Relaxed structures: FeCo3Si4

In FeCo3Si4, every Co atom was replaced by Mn, Ni or Pt. Each began in the structure of FeCo3Si4, and the atoms and the lattice relaxed within its symmetry.

FePt3Si4 (R3), held on the lattice of FeCo3Si4, relaxed in PBEsol (VASP):
{"group": "R3", "cell": {"a": 6.222, "c": 7.6}, "sites": [["Fe", "3a", 0, 0, 0.3383], ["Pt", "9b", 0.115, 0.7209, 0.5507], ["Si", "3a", 0, 0, 0.6395], ["Si", "9b", 0.0474, 0.2647, 0.1234]]}
